Tetragonal CuAu2Sb2 from first principles

This crystal was derived from LiAu2P2 (I4/mmm; itself made from LiCu2P2 by substitution) by replacing P by Sb, then replacing Li by Cu.

Structure relaxed by PBE in the program VASP. Relaxed separately: the machine-learned potential PET-MAD-S 1.6 and PBEsol (our DFT code).

Computing times, on virtual CPUs of a shared Intel Xeon (Granite Rapids) server
Method | k-points | One run
PBE (VASP) | 9×9×9 | not given
PBEsol (our DFT code) | 9×9×9 | 18 s on 1 CPU
r2SCAN+SOC (our DFT code) | 9×9×9 | 7.9 min on 2 CPUs
PET-MAD-S 1.6 | n/a | under 1 s on 1 CPU
One run is the wall time to compute the 5-atom cell from scratch, at fixed geometry with those k-points, plus any analysis of its bands, orbitals and charges, which differs between methods.

The cell's proportions changed by 59% as it relaxed. A machine-learned potential finds that this structure, once disturbed, distorts and gains at least 215 meV per atom. The density of states is a broadened average over interpolated bands, and can be 20% or more from the value at the Fermi level itself.

The crystal is tetragonal (I4/mmm). Its primitive cell in extended XYZ format, in Å:
5
Lattice="0 -3.7917 0 -3.7917 0 0 1.8959 -1.8959 -7.7797" pbc="T T T"
Cu 0 0 0
Sb 0 -3.792 -6.254
Sb -1.896 -1.896 -1.526
Au -1.896 -3.792 -3.89
Au 0 -1.896 -3.89

At 0 K, PET-MAD-S 1.6 finds it unstable, with imaginary vibration at the zone centre (down to 55i cm⁻¹). In PBE it is unstable against its elements.

Property | Method and value
Formation energy (eV/atom) | PBE gives 0.270, PET-MAD-S 1.6 gives 0.363, PBEsol gives 0.299
Volume per atom (Å³) | PBE gives 22.37, PET-MAD-S 1.6 gives 21.97, PBEsol gives 21.25
Density of states at E_F (states/eV per atom) | PBE gives 0.51, PBEsol gives 0.48

It has no band gap in PBE.